Ti3Co4Cu (R-3m)

The starting structure is a calculated one from the Alexandria database (agm005916746).

Our DFT code relaxed the cell in r2SCAN, with our DFT code's soft PAW datasets, plane waves to 500 eV, Gaussian smearing of 0.1 eV. A copy was also relaxed with the hybrid HSE06 (our DFT code), PBEsol (our DFT code) and the machine-learned potential PET-OMat-S.

Computing times, on virtual CPUs of a shared AMD EPYC server
Method | k-points | One run
r2SCAN (our DFT code) | 10×10×10 | 73 s on 1 CPU
PBEsol (our DFT code) | 10×10×10 | 45 s on 1 CPU
r2SCAN (our DFT code, second run) | 10×10×10 | 75 s on 2 CPUs
rMS-RPBEl (VASP) | 10×10×10 | not given
HSE06 (our DFT code) | 8×8×8 | 42 s on 8 CPUs
PET-OMat-S | n/a | under 1 s on 1 CPU
One run is the wall time to compute the 8-atom cell from scratch, at fixed geometry with those k-points, plus any analysis of its bands, orbitals and charges, which differs between methods.

The properties listed below are for a state with no moment on Co. HSE06 tends to make a metal's bands too wide and its moments too large, so a GGA is often nearer to measurement. The density of states is a broadened average over interpolated bands, and can be 20% or more from the value at the Fermi level itself.

Property | r2SCAN | HSE06 | PBEsol | PET-OMat-S
Formation energy (eV/atom) | −0.239 | −0.077 | −0.360 | −0.338
Volume per atom (Å³) | 12.16 | 12.07 | 11.97 | 12.48
Bulk modulus (GPa) | 202 | 205 | 205 | 170
Density of states at E_F (states/eV per atom) | 0.73 | 0.37 | 0.77 | n/a
Shear modulus (GPa) | 46 | 65 | 38 | 44
Debye temperature from elasticity (K) | 362 | 428 | 330 | 355
Highest phonon at Γ (cm⁻¹) | n/a | n/a | 305 | 288

It has no band gap in r2SCAN, and the states at the Fermi level are mainly Co d and Ti d. It has none in HSE06 either. The force field EAM disagrees on the volume per atom, giving 13.53 Å³.

At 0 K, PBEsol finds no imaginary vibration at the zone centre.

The crystal is trigonal (R-3m). Its primitive cell in POSCAR format:
Ti3Co4Cu
1.0
2.046 3.5437 0
-2.046 3.5437 0
0 -2.3625 6.7064
Ti Co Cu
3 4 1
Direct
0 0 0
0.2417 0.2417 0.7252
0.7583 0.7583 0.2748
0.1191 0.1191 0.3574
0.8809 0.8809 0.6426
0.3719 0.3719 0.1157
0.6281 0.6281 0.8843
0.5 0.5 0.5